Relaxed structures: VMoCo2Si2

Films of VMoCo2Si2 with (100) faces were cut to different thicknesses. Each has the bulk's composition, and bare surfaces. Indices refer to the conventional cell of the ordered crystal (Pmn21). The in-plane lattice was held at the bulk's, and all atoms relaxed.

The (100) surface of VMoCo2Si2 (Pmn21), 5.3 Å film, relaxed in PBEsol (VASP):
18
Lattice="6.8212 0 0 0 5.975 0 0 0 16.5283" pbc="T T F"
Si 6.201 3.209 6.198
Si 3.935 5.942 6.297
Co 4.125 2.216 6.445
Co 6.181 5.44 6.568
Mo 1.959 4.38 6.699
V 1.392 1.758 6.771
Co 2.923 0.632 8.264
Mo 5.54 1.547 8.264
Si 3.031 2.867 8.264
Co 0.23 3.601 8.264
V 4.779 4.607 8.264
Si 0.712 5.894 8.264
V 1.392 1.758 9.757
Mo 1.959 4.38 9.829
Co 6.181 5.44 9.96
Co 4.125 2.216 10.083
Si 3.935 5.942 10.232
Si 6.201 3.209 10.331
